Relaxed structures: LaTaO4

Biaxial strain was applied to LaTaO4 in the (010) plane. Positive strain is tensile. The atoms and the rest of the lattice relaxed, so that the only stress is the imposed one.

LaTaO4 (Cmc21), -1.2% biaxial strain in the (010) plane, relaxed in r2SCAN:
{"group": "Cmc2_1", "cell": {"a": 3.905, "b": 14.893, "c": 5.581}, "sites": [["La", "4a", 0, 0.1723, 0.0094], ["O", "4a", 0, 0.0868, 0.4306], ["O", "4a", 0, 0.3018, 0.7573], ["O", "4a", 0, 0.3373, 0.2325], ["O", "4a", 0, 0.4695, 0.62], ["Ta", "4a", 0, 0.4156, 0.9644]]}

LaTaO4 (Cmc21), -1.2% biaxial strain in the (010) plane, relaxed in PBEsol:
{"group": "Cmc2_1", "cell": {"a": 3.893, "b": 14.845, "c": 5.535}, "sites": [["La", "4a", 0, 0.1737, 0.0113], ["O", "4a", 0, 0.0879, 0.4291], ["O", "4a", 0, 0.3012, 0.7558], ["O", "4a", 0, 0.3359, 0.2344], ["O", "4a", 0, 0.4692, 0.619], ["Ta", "4a", 0, 0.4152, 0.9644]]}

LaTaO4 (Cmc21), -2.4% biaxial strain in the (010) plane, relaxed in r2SCAN:
{"group": "Cmc2_1", "cell": {"a": 3.857, "b": 15.096, "c": 5.513}, "sites": [["La", "4a", 0, 0.1737, 0.0089], ["O", "4a", 0, 0.0872, 0.4287], ["O", "4a", 0, 0.3025, 0.7582], ["O", "4a", 0, 0.3381, 0.2342], ["O", "4a", 0, 0.4698, 0.6187], ["Ta", "4a", 0, 0.4165, 0.9653]]}

LaTaO4 (Cmc21), -2.4% biaxial strain in the (010) plane, relaxed in PBEsol:
{"group": "Cmc2_1", "cell": {"a": 3.846, "b": 15.047, "c": 5.468}, "sites": [["La", "4a", 0, 0.175, 0.0108], ["O", "4a", 0, 0.0882, 0.4268], ["O", "4a", 0, 0.3019, 0.7571], ["O", "4a", 0, 0.3367, 0.2362], ["O", "4a", 0, 0.4694, 0.6175], ["Ta", "4a", 0, 0.4162, 0.9656]]}

LaTaO4 (Cmc21), -3.6% biaxial strain in the (010) plane, relaxed in r2SCAN:
{"group": "Cmc2_1", "cell": {"a": 3.81, "b": 15.327, "c": 5.445}, "sites": [["La", "4a", 0, 0.1752, 0.0094], ["O", "4a", 0, 0.0876, 0.425], ["O", "4a", 0, 0.3031, 0.7601], ["O", "4a", 0, 0.3393, 0.2358], ["O", "4a", 0, 0.47, 0.617], ["Ta", "4a", 0, 0.4177, 0.9667]]}

LaTaO4 (Cmc21), -3.6% biaxial strain in the (010) plane, relaxed in PBEsol:
{"group": "Cmc2_1", "cell": {"a": 3.799, "b": 15.28, "c": 5.401}, "sites": [["La", "4a", 0, 0.1765, 0.0112], ["O", "4a", 0, 0.0886, 0.4227], ["O", "4a", 0, 0.3025, 0.7593], ["O", "4a", 0, 0.338, 0.2378], ["O", "4a", 0, 0.4696, 0.6158], ["Ta", "4a", 0, 0.4174, 0.9672]]}

LaTaO4 (Cmc21), -3.6% biaxial strain in the (010) plane, other dimensions held, relaxed in r2SCAN:
{"group": "Cmc2_1", "cell": {"a": 3.81, "b": 14.712, "c": 5.445}, "sites": [["La", "4a", 0, 0.1695, 0.0088], ["O", "4a", 0, 0.0834, 0.4314], ["O", "4a", 0, 0.3008, 0.7604], ["O", "4a", 0, 0.3358, 0.2354], ["O", "4a", 0, 0.4658, 0.6116], ["Ta", "4a", 0, 0.4156, 0.9664]]}

LaTaO4 (Cmc21), -3.6% biaxial strain in the (010) plane, other dimensions held, relaxed in PBEsol:
{"group": "Cmc2_1", "cell": {"a": 3.799, "b": 14.664, "c": 5.401}, "sites": [["La", "4a", 0, 0.1704, 0.011], ["O", "4a", 0, 0.0838, 0.4295], ["O", "4a", 0, 0.3002, 0.7597], ["O", "4a", 0, 0.3345, 0.2374], ["O", "4a", 0, 0.4649, 0.6093], ["Ta", "4a", 0, 0.4154, 0.9672]]}
